Cubic AlNi4Sb from first principles

This crystal was derived from MgNi4Sb (F-43m) by replacing Mg by Al.

Our DFT code relaxed the cell in r2SCAN, with our DFT code's soft PAW datasets, plane waves to 500 eV, Gaussian smearing of 0.1 eV. A copy was also relaxed with PBEsol (our DFT code), the machine-learned potential PET-OMat-S and LDA (VASP).

Computing times, on virtual CPUs of a shared AMD EPYC server
Method | k-points | One run
r2SCAN (our DFT code) | 10×10×10 | 47 s on 1 CPU
r2SCAN (VASP) | 10×10×10 | not given
PBEsol (our DFT code) | 10×10×10 | 35 s on 1 CPU
LDA (VASP) | 10×10×10 | not given
OFR2 (VASP) | 10×10×10 | not given
r2SCAN+rVV10 (our DFT code) | 10×10×10 | 84 s on 1 CPU
HSE06 (our DFT code) | 10×10×10 | 57 s on 8 CPUs
PET-OMat-S | n/a | under 1 s on 1 CPU
PBEsol+DMFT (w2dynamics) | 16×16×16 | not given
One run is the wall time to compute the 6-atom cell from scratch, at fixed geometry with those k-points, plus any analysis of its bands, orbitals and charges, which differs between methods. DMFT's k-points and times are for primitive cells, which can have fewer atoms, and one run covers its bands and all the iterations of its loop.

A machine-learned potential finds that this structure, once disturbed, distorts and gains at least 204 meV per atom. The properties listed below are for a state with no moment on Ni.

The crystal is cubic (F-43m). Its primitive cell in fractional coordinates:
a, b, c = 4.763, 4.763, 4.763 Å; α, β, γ = 60°, 60°, 60°
Al 0 0 0
Ni 0.3744 0.8767 0.3744
Ni 0.3744 0.3744 0.8767
Ni 0.3744 0.3744 0.3744
Ni 0.8767 0.3744 0.3744
Sb 0.75 0.75 0.75

Property | Method and value
Formation energy (eV/atom) | r2SCAN gives −0.053, PBEsol gives −0.129, PET-OMat-S gives −0.093, LDA gives −0.143
Volume per atom (Å³) | r2SCAN gives 12.74, PBEsol gives 12.70, PET-OMat-S gives 13.22, LDA gives 12.37
Bulk modulus (GPa) | PBEsol gives 168, PET-OMat-S gives 147
Shear modulus (GPa) | PBEsol gives 53, PET-OMat-S gives 33
Debye temperature from elasticity (K) | PBEsol gives 362, PET-OMat-S gives 289
Highest TO phonon at Γ (cm⁻¹) | PBEsol gives 392, PET-OMat-S gives 370

It has no band gap in r2SCAN. It has none in HSE06 either. Dynamical mean-field theory (PBEsol+DMFT in w2dynamics; U = 8.5 eV and J = 0.93 eV on Ni d; a static U of 2 eV on Sb p) describes the paramagnet at 600 K. Such results depend on U and J, and some true Mott insulators stay metals. The paramagnet is a Fermi liquid. It has a mass enhancement of 1.6 and no large unscreened d moment.

At 0 K, PBEsol finds it unstable, with imaginary vibration at the zone centre (down to 106i cm⁻¹).